Relaxed structures: Y3Au2Ag3

One point defect at a time was put into Y3Au2Ag3: Y vacancy; H interstitial; C interstitial. The perfect cell has 24 atoms. Its lattice was held, and the atoms relaxed.

Y3Au2Ag3 (P31m), relaxed in r2SCAN:
{"group": "P31m", "cell": {"a": 7.469, "c": 3.749}, "sites": [["Ag", "3c", 0, 0.2254, 0.4997], ["Au", "2b", "1/3", "2/3", 0.5002], ["Y", "3c", 0, 0.6013, 0.0002]]}

Y3Au2Ag3 (P31m), relaxed in PBEsol:
{"group": "P31m", "cell": {"a": 7.369, "c": 3.722}, "sites": [["Ag", "3c", 0, 0.227, 0.4998], ["Au", "2b", "1/3", "2/3", 0.5002], ["Y", "3c", 0, 0.6051, 0.0001]]}

A neutral Y vacancy in Y3Au2Ag3 (P31m), 24-atom cell, relaxed in r2SCAN:
23
Lattice="7.4687 0 3.749 -3.7344 6.4681 3.749 -3.7344 -6.4681 3.749" pbc="T T T"
Ag -0.854 -1.485 2.053
Ag 1.713 -0.003 2.053
Ag -0.808 1.4 2.166
Y -2.344 -3.997 3.755
Y 1.514 -2.622 3.787
Y -3.096 -0.009 3.757
Y 4.634 0.031 3.755
Y 1.556 2.677 3.757
Y -2.271 3.933 3.79
Ag -0.878 -1.466 5.474
Ag 1.709 0.027 5.474
Au 0.005 -4.32 5.599
Au -3.84 -2.218 5.602
Au 3.739 -2.165 5.599
Ag -0.844 1.463 5.573
Au 3.841 2.217 5.602
Au -3.762 2.163 5.65
Au 0.008 4.339 5.65
Y -3.041 -0.023 7.46
Y 1.54 2.622 7.46
Ag -0.84 1.454 9.154
Ag -0.817 -1.449 9.337
Ag 1.663 -0.016 9.337

A neutral Y vacancy in Y3Au2Ag3 (P31m), 24-atom cell, relaxed in PBEsol:
23
Lattice="7.3692 0 3.7218 -3.6846 6.3819 3.7218 -3.6846 -6.3819 3.7218" pbc="T T T"
Ag -0.855 -1.478 2.075
Ag 1.708 0.002 2.075
Ag -0.796 1.379 2.201
Y -2.337 -3.981 3.735
Y -3.06 -0.009 3.727
Y 4.616 0.033 3.735
Y 1.538 2.645 3.727
Y 1.484 -2.571 3.759
Y -2.264 3.922 3.779
Ag -0.885 -1.455 5.413
Ag 1.703 0.038 5.413
Au -3.815 -2.198 5.55
Ag -0.841 1.457 5.508
Au 3.811 2.205 5.55
Au 0.018 -4.261 5.565
Au 3.681 -2.146 5.565
Au -3.72 2.133 5.615
Au 0.013 4.288 5.615
Y -2.979 -0.029 7.399
Y 1.515 2.566 7.399
Ag -0.828 1.434 9.065
Ag -0.805 -1.436 9.244
Ag 1.646 -0.021 9.244

A neutral H interstitial in Y3Au2Ag3 (P31m), 24-atom cell, relaxed in r2SCAN:
25
Lattice="7.4687 0 3.749 -3.7344 6.4681 3.749 -3.7344 -6.4681 3.749" pbc="T T T"
Ag -0.863 -1.494 1.686
Ag 1.689 0.05 1.8
Ag -0.801 1.488 1.8
Y -2.129 -3.687 3.81
Y 1.301 -2.429 3.785
H -0.985 -1.707 3.793
Y -2.754 -0.088 3.785
Y 4.449 -0.016 3.814
Y 1.493 2.587 3.836
Y -2.238 3.845 3.814
Au 3.653 -2.161 5.637
Au -3.697 2.083 5.637
Au 0.035 -4.293 5.742
Au -3.735 -2.116 5.742
Ag 1.688 0.017 5.732
Ag -0.829 1.471 5.732
Au 3.747 2.108 5.723
Au -0.048 4.298 5.723
Ag 2.913 -4.999 5.823
Ag -5.786 0.023 5.823
Ag 2.871 4.972 5.763
Ag -0.838 -1.452 5.9
Y 1.492 -2.538 7.618
Y -2.944 0.023 7.618
Y 1.471 2.547 7.582

A neutral H interstitial in Y3Au2Ag3 (P31m), 24-atom cell, relaxed in PBEsol:
25
Lattice="7.3692 0 3.7218 -3.6846 6.3819 3.7218 -3.6846 -6.3819 3.7218" pbc="T T T"
Ag -0.859 -1.488 1.7
Ag 1.678 0.044 1.779
Ag -0.801 1.475 1.779
Y -2.115 -3.664 3.783
Y 1.301 -2.398 3.755
H -0.968 -1.676 3.761
Y -2.727 -0.073 3.755
Y 4.407 -0.01 3.787
Y 1.459 2.527 3.803
Y -2.212 3.811 3.787
Au 3.608 -2.131 5.6
Au -3.65 2.059 5.6
Au 0.036 -4.233 5.7
Au -3.684 -2.085 5.7
Ag 1.672 0.015 5.682
Ag -0.823 1.456 5.682
Au 3.692 2.091 5.677
Au -0.035 4.243 5.677
Ag 2.829 4.9 5.744
Ag 2.87 -4.926 5.8
Ag -0.834 -1.444 5.811
Ag -5.701 0.022 5.8
Y 1.434 2.483 7.532
Y 1.454 -2.471 7.565
Y -2.867 0.024 7.565

A neutral C interstitial in Y3Au2Ag3 (P31m), 24-atom cell, relaxed in r2SCAN:
{"group": "R3m", "cell": {"a": 12.936, "c": 11.247}, "sites": [["Ag", "9b", 0.1527, 0.0764, 0.1419], ["Ag", "9b", 0.1535, 0.0767, 0.5477], ["Ag", "9b", 0.1568, 0.0784, 0.8248], ["Au", "18c", 0.0102, 0.3346, 0.1667], ["C", "3a", 0, 0, 0.2946], ["Y", "9b", 0.0511, 0.5255, 0.3366], ["Y", "9b", 0.0658, 0.5329, 0.6574], ["Y", "9b", 0.1065, 0.213, 0.3379]]}

A neutral C interstitial in Y3Au2Ag3 (P31m), 24-atom cell, relaxed in PBEsol:
{"group": "R3m", "cell": {"a": 12.764, "c": 11.166}, "sites": [["Ag", "9b", 0.1532, 0.0766, 0.5457], ["Ag", "9b", 0.1538, 0.0769, 0.1451], ["Ag", "9b", 0.1577, 0.0788, 0.8241], ["Au", "18c", 0.0099, 0.3346, 0.1667], ["C", "3a", 0, 0, 0.2903], ["Y", "9b", 0.0535, 0.5268, 0.337], ["Y", "9b", 0.0681, 0.534, 0.6573], ["Y", "9b", 0.1078, 0.2157, 0.3385]]}
